Computed properties of SrGa2In2 (Imm2)

SrGa2In2 was derived from SrGa2Al2 (Imm2; itself made from SrAl4 by substitution) by replacing Al by In.

How was it computed?
We optimised the atoms and lattice with plane-wave PBE in VASP, keeping the symmetry. For comparison we relaxed it with the machine-learned potential PET-MAD-S 1.6.

Computing times, on virtual CPUs of a shared server
Method | k-points | One run
PBE (VASP) | 8×8×8 | 3.7 min on 2 CPUs
PET-MAD-S 1.6 | n/a | under 1 s on 1 CPU
One run is the wall time to compute the 5-atom cell from scratch, at fixed geometry with those k-points, plus any analysis of its bands, orbitals and charges, which differs between methods.

The density of states is a broadened average over interpolated bands, and can be 20% or more from the value at the Fermi level itself.

Where are the atoms?
Orthorhombic, Imm2 (No. 44), with a = 4.592 Å, b = 4.893 Å, c = 11.633 Å
In 2b (0, 1/2, 0.2496), 2a (0, 0, 0.3874)
Ga 2b (1/2, 0, 0.2364), 2a (0, 0, 0.6186)
Sr 2a (0, 0, 0.0081)

What does the calculation predict?
Method | Formation energy (eV/atom) | Volume per atom (Å³) | Density of states at E_F (states/eV per atom)
PBE | −0.315 | 26.14 | 0.31
PET-MAD-S 1.6 | −0.417 | 25.01 | n/a

It has no band gap in PBE.

What is known of its stability?
At 0 K, PET-MAD-S 1.6 finds almost no stiffness against one strain.